Relaxed structures: Y3Sc4InN8

In Y3Sc4InN8, one N atom in 16 (site 2 of 4) was replaced by O, P or Se. All runs used one cell of 32 atoms, in which the atoms and the lattice relaxed.

Y3Sc4InN8 (P-4m2), relaxed in r2SCAN:
{"group": "P-4m2", "cell": {"a": 4.694, "c": 9.313}, "sites": [["In", "1d", 0, 0, 0.5], ["N", "2e", 0, 0, 0.2415], ["N", "2f", 0.5, 0.5, 0.2611], ["N", "2g", 0, 0.5, 0.0093], ["N", "2g", 0, 0.5, 0.4909], ["Sc", "1a", 0, 0, 0], ["Sc", "1c", 0.5, 0.5, 0.5], ["Sc", "2g", 0, 0.5, 0.2517], ["Y", "1b", 0.5, 0.5, 0], ["Y", "2g", 0, 0.5, 0.7448]]}

Y3Sc4InN8 (P-4m2), relaxed in PBEsol:
{"group": "P-4m2", "cell": {"a": 4.661, "c": 9.258}, "sites": [["In", "1d", 0, 0, 0.5], ["N", "2e", 0, 0, 0.2403], ["N", "2f", 0.5, 0.5, 0.2609], ["N", "2g", 0, 0.5, 0.0091], ["N", "2g", 0, 0.5, 0.4911], ["Sc", "1a", 0, 0, 0], ["Sc", "1c", 0.5, 0.5, 0.5], ["Sc", "2g", 0, 0.5, 0.2511], ["Y", "1b", 0.5, 0.5, 0], ["Y", "2g", 0, 0.5, 0.7448]]}

Y3Sc4InN8 (P-4m2), relaxed in r2SCAN+D3(BJ):
{"group": "P-4m2", "cell": {"a": 4.676, "c": 9.281}, "sites": [["In", "1d", 0, 0, 0.5], ["N", "2e", 0, 0, 0.2415], ["N", "2f", 0.5, 0.5, 0.261], ["N", "2g", 0, 0.5, 0.0093], ["N", "2g", 0, 0.5, 0.4909], ["Sc", "1a", 0, 0, 0], ["Sc", "1c", 0.5, 0.5, 0.5], ["Sc", "2g", 0, 0.5, 0.2517], ["Y", "1b", 0.5, 0.5, 0], ["Y", "2g", 0, 0.5, 0.7449]]}

O substituting for N (site 2 of 4) in Y3Sc4InN8 (P-4m2), 1 in 16, relaxed in r2SCAN:
32
Lattice="-4.6803 4.6985 0 -4.6803 -4.6985 0 4.6803 0 9.2979" pbc="T T T"
N -7.02 0.004 0.101
N -2.34 -0.004 0.101
Sc -7.02 -0.077 2.327
N -4.68 0 2.266
N 0 0 2.266
Sc -2.34 0.077 2.327
Y -4.676 -2.349 2.362
O -2.34 -2.349 2.406
Y -4.685 2.349 2.362
N -2.34 2.349 2.414
N -7.02 0.014 4.554
N -2.34 -0.014 4.554
Sc -2.34 -2.349 4.703
N -0.017 -2.349 4.719
In -4.68 0 4.657
In 0 0 4.657
Sc -2.34 2.349 4.663
N 0.017 2.349 4.719
N -2.34 -2.349 6.859
Y -2.34 0.002 6.932
Y 2.34 -0.002 6.932
N -2.34 2.349 6.875
Sc 0.004 -2.349 6.961
N -4.68 0 7.046
N 0 0 7.046
Sc -0.004 2.349 6.961
N 0.007 -2.349 9.228
N -0.007 2.349 9.228
Y -2.34 -2.349 9.275
Sc -4.68 0 9.296
Sc 0 0 9.296
Y -2.34 2.349 9.27

O substituting for N (site 2 of 4) in Y3Sc4InN8 (P-4m2), 1 in 16, relaxed in PBEsol:
32
Lattice="-4.6483 4.6667 0 -4.6483 -4.6667 0 4.6483 0 9.2402" pbc="T T T"
N -6.972 0.003 0.098
N -2.324 -0.003 0.098
N -4.648 0 2.241
N 0 0 2.241
Y -4.643 -2.333 2.347
Sc -6.972 -0.073 2.307
Sc -2.324 0.073 2.307
Y -4.653 2.333 2.347
O -2.324 -2.333 2.39
N -2.324 2.333 2.398
N -6.972 0.013 4.527
N -2.324 -0.013 4.527
In -4.648 0 4.63
In 0 0 4.63
Sc -2.324 2.333 4.633
Sc -2.324 -2.333 4.67
N -0.016 -2.333 4.69
N 0.016 2.333 4.69
N -2.324 -2.333 6.817
N -2.324 2.333 6.832
Sc 0.003 -2.333 6.923
Y -2.324 0.002 6.889
Y 2.324 -0.002 6.889
Sc -0.003 2.333 6.923
N -4.648 0 7.015
N 0 0 7.015
Y -2.324 -2.333 9.219
N 0.007 -2.333 9.17
Sc -4.648 0 9.238
Sc 0 0 9.238
Y -2.324 2.333 9.216
N -0.007 2.333 9.17

O substituting for N (site 2 of 4) in Y3Sc4InN8 (P-4m2), 1 in 16, relaxed in r2SCAN+D3(BJ):
32
Lattice="-4.6632 4.6804 0 -4.6632 -4.6804 0 4.6632 0 9.2637" pbc="T T T"
N -6.995 0.004 0.102
N -2.332 -0.004 0.102
Sc -6.995 -0.073 2.318
N -4.663 0 2.257
N 0 0 2.257
Sc -2.332 0.073 2.318
Y -4.659 -2.34 2.352
O -2.332 -2.34 2.398
Y -4.667 2.34 2.352
N -2.332 2.34 2.406
N -6.995 0.014 4.537
N -2.332 -0.014 4.537
In -4.663 0 4.64
In 0 0 4.64
Sc -2.332 2.34 4.645
Sc -2.332 -2.34 4.684
N -0.016 -2.34 4.701
N 0.016 2.34 4.701
N -2.332 -2.34 6.834
N -2.332 2.34 6.849
Sc 0.004 -2.34 6.936
Y -2.332 0.002 6.907
Y 2.332 -0.002 6.907
Sc -0.004 2.34 6.936
N -4.663 0 7.021
N 0 0 7.021
Y -2.332 -2.34 9.242
N 0.007 -2.34 9.192
Y -2.332 2.34 9.238
N -0.007 2.34 9.192
Sc 0 0 9.262
Sc 4.663 0 9.262

P substituting for N (site 2 of 4) in Y3Sc4InN8 (P-4m2), 1 in 16, relaxed in r2SCAN:
32
Lattice="-4.7735 4.7357 0 -4.7735 -4.7357 0 4.7735 0 9.4261" pbc="T T T"
N -7.16 -0.019 0.058
N -2.387 0.019 0.058
N -4.774 0 2.275
N 0 0 2.275
Y -4.902 -2.368 2.404
Sc -7.16 -0.103 2.361
Sc -2.387 0.103 2.361
Y -4.645 2.368 2.404
P -2.387 -2.368 2.452
N -2.387 2.368 2.45
In -4.774 0 4.704
N -2.387 0.044 4.666
In 0 0 4.704
N -2.387 4.691 4.666
N 0.021 -2.368 4.83
Sc -2.387 2.368 4.769
N -0.021 2.368 4.83
Sc -2.387 -2.368 4.876
N -2.387 -2.368 6.992
Y -2.387 0.006 7.021
Y 2.387 -0.006 7.021
N -2.387 2.368 6.954
Sc 0.002 -2.368 7.055
Sc -0.002 2.368 7.055
N -4.774 0 7.151
N 0 0 7.151
N -0.013 -2.368 9.312
Y -2.387 2.368 9.29
N 0.013 2.368 9.312
Y -2.387 -2.368 9.37
Sc -4.774 0 9.421
Sc 0 0 9.421

P substituting for N (site 2 of 4) in Y3Sc4InN8 (P-4m2), 1 in 16, relaxed in PBEsol:
32
Lattice="-4.7353 4.7014 0 -4.7353 -4.7014 0 4.7353 0 9.3651" pbc="T T T"
N -7.103 -0.017 0.062
N -2.368 0.017 0.062
N -4.735 0 2.25
N 0 0 2.25
Sc -7.103 -0.103 2.336
Sc -2.368 0.103 2.336
Y -4.862 -2.351 2.387
P -2.368 -2.351 2.436
Y -4.609 2.351 2.387
N -2.368 2.351 2.434
N -2.368 0.042 4.637
N -2.368 4.659 4.637
In -4.735 0 4.67
In 0 0 4.67
Sc -2.368 2.351 4.732
Sc -2.368 -2.351 4.844
N 0.018 -2.351 4.795
N -0.018 2.351 4.795
N -2.368 2.351 6.909
N -2.368 -2.351 6.952
Sc 0.001 -2.351 7.015
Y -2.368 0.006 6.974
Y 2.368 -0.006 6.974
Sc -0.001 2.351 7.015
N -4.735 0 7.116
N 0 0 7.116
Y -2.368 2.351 9.229
Y -2.368 -2.351 9.312
N -0.012 -2.351 9.257
N 0.012 2.351 9.257
Sc -4.735 0 9.361
Sc 0 0 9.361

P substituting for N (site 2 of 4) in Y3Sc4InN8 (P-4m2), 1 in 16, relaxed in r2SCAN+D3(BJ):
32
Lattice="-4.7538 4.7173 0 -4.7538 -4.7173 0 4.7538 0 9.3917" pbc="T T T"
N -7.131 -0.018 0.06
N -2.377 0.018 0.06
N -4.754 0 2.267
N 0 0 2.267
Y -4.881 -2.359 2.394
P -2.377 -2.359 2.442
Sc -7.131 -0.102 2.352
Sc -2.377 0.102 2.352
Y -4.626 2.359 2.394
N -2.377 2.359 2.443
N -2.377 0.043 4.648
N -2.377 4.675 4.648
In -4.754 0 4.686
In 0 0 4.686
Sc -2.377 2.359 4.749
N 0.02 -2.359 4.811
N -0.02 2.359 4.811
Sc -2.377 -2.359 4.857
N -2.377 2.359 6.927
N -2.377 -2.359 6.969
Sc 0.001 -2.359 7.029
Y -2.377 0.006 6.996
Y 2.377 -0.006 6.996
Sc -0.001 2.359 7.029
N -4.754 0 7.125
N 0 0 7.125
Y -2.377 -2.359 9.337
N -0.013 -2.359 9.281
Y -2.377 2.359 9.256
N 0.013 2.359 9.281
Sc -4.754 0 9.388
Sc 0 0 9.388

Se substituting for N (site 2 of 4) in Y3Sc4InN8 (P-4m2), 1 in 16, relaxed in r2SCAN:
32
Lattice="-4.787 4.7402 0 -4.787 -4.7402 0 4.787 0 9.4291" pbc="T T T"
N -7.181 -0.013 0.074
N -2.394 0.013 0.074
Sc -7.181 -0.155 2.345
N -4.787 0 2.292
N 0 0 2.292
Sc -2.394 0.155 2.345
Y -4.947 -2.37 2.393
Se -2.394 -2.37 2.448
Y -4.628 2.37 2.393
N -2.394 2.37 2.438
In -4.787 0 4.715
N -2.394 0.033 4.661
In 0 0 4.715
N -2.394 4.707 4.661
N 0.009 -2.37 4.822
Sc -2.394 2.37 4.785
N -0.009 2.37 4.822
Sc -2.394 -2.37 4.933
N -2.394 2.37 6.948
N -2.394 -2.37 7.001
Y -2.394 0.007 7.028
Y 2.394 -0.007 7.028
Sc 0.002 -2.37 7.06
N -4.787 0 7.148
N 0 0 7.148
Sc -0.002 2.37 7.06
Y -2.394 2.37 9.248
N -0.006 -2.37 9.328
N 0.006 2.37 9.328
Y -2.394 -2.37 9.355
Sc -4.787 0 9.418
Sc 0 0 9.418

Se substituting for N (site 2 of 4) in Y3Sc4InN8 (P-4m2), 1 in 16, relaxed in PBEsol:
32
Lattice="-4.7507 4.7059 0 -4.7507 -4.7059 0 4.7507 0 9.3692" pbc="T T T"
N -7.126 -0.012 0.074
N -2.375 0.012 0.074
Sc -7.126 -0.151 2.324
N -4.751 0 2.265
N 0 0 2.265
Sc -2.375 0.151 2.324
Y -4.907 -2.353 2.377
Se -2.375 -2.353 2.433
Y -4.595 2.353 2.377
N -2.375 2.353 2.422
N -2.375 0.031 4.63
N -2.375 4.675 4.63
In -4.751 0 4.685
In 0 0 4.685
Sc -2.375 2.353 4.747
N 0.008 -2.353 4.79
N -0.008 2.353 4.79
Sc -2.375 -2.353 4.898
N -2.375 2.353 6.903
N -2.375 -2.353 6.962
Sc 0.002 -2.353 7.02
Y -2.375 0.007 6.984
Y 2.375 -0.007 6.984
Sc -0.002 2.353 7.02
N -4.751 0 7.114
N 0 0 7.114
Y -2.375 2.353 9.193
Y -2.375 -2.353 9.3
N -0.006 -2.353 9.273
N 0.006 2.353 9.273
Sc -4.751 0 9.358
Sc 0 0 9.358

Se substituting for N (site 2 of 4) in Y3Sc4InN8 (P-4m2), 1 in 16, relaxed in r2SCAN+D3(BJ):
32
Lattice="-4.7672 4.7218 0 -4.7672 -4.7218 0 4.7672 0 9.3943" pbc="T T T"
N -7.151 -0.013 0.075
N -2.384 0.013 0.075
Sc -7.151 -0.153 2.337
N -4.767 0 2.282
N 0 0 2.282
Sc -2.384 0.153 2.337
Y -4.926 -2.361 2.383
Se -2.384 -2.361 2.439
Y -4.609 2.361 2.383
N -2.384 2.361 2.432
N -2.384 0.031 4.642
N -2.384 4.691 4.642
In -4.767 0 4.697
In 0 0 4.697
N 0.008 -2.361 4.803
Sc -2.384 2.361 4.763
N -0.008 2.361 4.803
Sc -2.384 -2.361 4.913
N -2.384 2.361 6.922
N -2.384 -2.361 6.978
Sc 0.002 -2.361 7.034
Y -2.384 0.007 7.003
Y 2.384 -0.007 7.003
Sc -0.002 2.361 7.034
N -4.767 0 7.121
N 0 0 7.121
Y -2.384 2.361 9.214
Y -2.384 -2.361 9.323
N -0.006 -2.361 9.295
N 0.006 2.361 9.295
Sc -4.767 0 9.385
Sc 0 0 9.385
